Computed properties of Ga4Al2BAs7 (R3m)

This crystal was derived from Ga4Al2BP7 (R3m; itself made from GaP by substitution) by replacing P by As.

How was it computed?
Our DFT code relaxed the cell in r2SCAN, with our DFT code's soft PAW datasets, plane waves to 500 eV, Gaussian smearing of 0.1 eV. That geometry also served for the hybrid HSE06 (our DFT code).

Computing times, on virtual CPUs of a shared AMD EPYC server
Method | k-points | One run
r2SCAN (our DFT code) | 7×7×7 | 2 min on 2 CPUs
MS-B86bl (VASP) | 7×7×7 | not given
r2SCAN0 (our DFT code) | 4×4×4 | 2.3 min on 6 CPUs
HSE06 (our DFT code) | 7×7×7 | 2.5 min on 16 CPUs
One run is the wall time to compute the 14-atom cell from scratch, at fixed geometry with those k-points, plus any analysis of its bands, orbitals and charges, which differs between methods.

For the thermal conductivity, force constants were fitted to randomly displaced supercells, with k-meshes of their own, for the phonons' Boltzmann equation with three-phonon, four-phonon and isotope scattering. The crystal is perfect, ordered and at its 0 K volume, and conduction and scattering by electrons are left out. With r2SCAN or PBEsol, half of about 90 measured crystals came within a fifth and nine in ten within a factor of 2, not counting the softest and most anharmonic, for which no value is given. A random alloy can conduct several times less than an ordered one, and tens of times less if its masses differ widely. A learned potential lacks long-range dipole forces, and is typically 10 to 25% from DFT.

Where are the atoms?
The crystal is trigonal (R3m). Its primitive cell in extended XYZ format, in Å:
14
Lattice="1.9657 3.4047 0 -1.9657 3.4047 0 0 -2.2698 22.5195" pbc="T T T"
B 0 4.54 22.436
Al 0 2.27 16.223
Al 0 0 9.614
As 0 4.54 20.37
As 0 0 17.074
As 0 2.27 13.771
As 0 4.54 10.464
As 0 0 7.161
As 0 2.27 3.858
As 0 4.54 0.557
Ga 0 0 19.518
Ga 0 4.54 12.91
Ga 0 2.27 6.301
Ga 0 4.54 3.01

What is known of its stability?
At 0 K, r2SCAN finds no imaginary vibration at the zone centre.

What does the calculation predict?
Property | r2SCAN | HSE06
Band gap (eV) | 0.28 | 0.69
Formation energy (eV/atom) | −0.361 | n/a
Volume per atom (Å³) | 21.53 | n/a
Mean lattice thermal conductivity at 300 K (W/(m K)) | 17.5 | n/a

The r2SCAN gap is so narrow that the bands may be crossed or inverted. r2SCAN0 typically makes a semiconductor's gap 0.7 eV too wide. The hybrid r2SCAN0 in our DFT code disagrees on the band gap, giving 1.49 eV. The machine-learned potential PET-OMAD-S disagrees on the formation energy, giving −0.212 eV/atom. mBJ in the program VASP has no result, as it failed a test of convergence.